Relaxed structures: VPt3

The amount of Ir in VPt3 was varied, by putting it in place of one V atom in cells of 32 and 20 atoms. In each cell the atoms and the lattice relaxed.

VPt3 (I4/mmm), spin-polarized, relaxed in GAM (VASP):
{"group": "I4/mmm", "cell": {"a": 3.895, "c": 7.951}, "sites": [["Pt", "2b", 0, 0, 0.5], ["Pt", "4d", 0, 0.5, 0.25], ["V", "2a", 0, 0, 0]]}

Ir substituting for V in VPt3 (I4/mmm), 12.5% Ir, spin-polarized, relaxed in r2SCAN (our DFT code):
{"group": "P4/mmm", "cell": {"a": 7.729, "c": 7.901}, "sites": [["Ir", "1a", 0, 0, 0], ["Pt", "1b", 0, 0, 0.5], ["Pt", "1d", 0.5, 0.5, 0.5], ["Pt", "2e", 0, 0.5, 0.5], ["Pt", "4j", 0.2545, 0.2545, 0], ["Pt", "8s", 0, 0.2505, 0.2512], ["Pt", "8t", 0.2507, 0.5, 0.2506], ["V", "1c", 0.5, 0.5, 0], ["V", "2f", 0, 0.5, 0], ["V", "4k", 0.2503, 0.2503, 0.5]]}

Ir substituting for V in VPt3 (I4/mmm), 12.5% Ir, spin-polarized, relaxed in PBEsol (our DFT code):
{"group": "P4/mmm", "cell": {"a": 7.689, "c": 7.822}, "sites": [["Ir", "1a", 0, 0, 0], ["Pt", "1b", 0, 0, 0.5], ["Pt", "1d", 0.5, 0.5, 0.5], ["Pt", "2e", 0, 0.5, 0.5], ["Pt", "4j", 0.2544, 0.2544, 0], ["Pt", "8s", 0, 0.2504, 0.2526], ["Pt", "8t", 0.2503, 0.5, 0.2515], ["V", "1c", 0.5, 0.5, 0], ["V", "2f", 0, 0.5, 0], ["V", "4k", 0.2499, 0.2499, 0.5]]}

Ir substituting for V in VPt3 (I4/mmm), 12.5% Ir, spin-polarized, relaxed in GAM (VASP):
{"group": "P4/mmm", "cell": {"a": 7.804, "c": 7.942}, "sites": [["Ir", "1a", 0, 0, 0], ["Pt", "1b", 0, 0, 0.5], ["Pt", "1d", 0.5, 0.5, 0.5], ["Pt", "2e", 0, 0.5, 0.5], ["Pt", "4j", 0.2536, 0.2536, 0], ["Pt", "8s", 0, 0.2504, 0.2518], ["Pt", "8t", 0.2506, 0.5, 0.2509], ["V", "1c", 0.5, 0.5, 0], ["V", "2f", 0, 0.5, 0], ["V", "4k", 0.2501, 0.2501, 0.5]]}

Ir substituting for V in VPt3 (I4/mmm), 20% Ir, spin-polarized, relaxed in r2SCAN (our DFT code):
{"group": "I4/m", "cell": {"a": 8.657, "c": 7.896}, "sites": [["Ir", "2a", 0, 0, 0], ["Pt", "2b", 0, 0, 0.5], ["Pt", "4d", 0, 0.5, 0.25], ["Pt", "8h", 0.107, 0.3062, 0], ["Pt", "16i", 0.0988, 0.8, 0.2481], ["V", "8h", 0.0957, 0.3, 0.5]]}

Ir substituting for V in VPt3 (I4/mmm), 20% Ir, spin-polarized, relaxed in PBEsol (our DFT code):
{"group": "I4/m", "cell": {"a": 8.612, "c": 7.803}, "sites": [["Ir", "2a", 0, 0, 0], ["Pt", "2b", 0, 0, 0.5], ["Pt", "4d", 0, 0.5, 0.25], ["Pt", "8h", 0.1031, 0.3071, 0], ["Pt", "16i", 0.0994, 0.8001, 0.2507], ["V", "8h", 0.0952, 0.3014, 0.5]]}

Ir substituting for V in VPt3 (I4/mmm), 20% Ir, spin-polarized, relaxed in GAM (VASP):
{"group": "I4/m", "cell": {"a": 8.737, "c": 7.94}, "sites": [["Ir", "2a", 0, 0, 0], ["Pt", "2b", 0, 0, 0.5], ["Pt", "4d", 0, 0.5, 0.25], ["Pt", "8h", 0.1037, 0.3049, 0], ["Pt", "16i", 0.0994, 0.7999, 0.2498], ["V", "8h", 0.0974, 0.3006, 0.5]]}
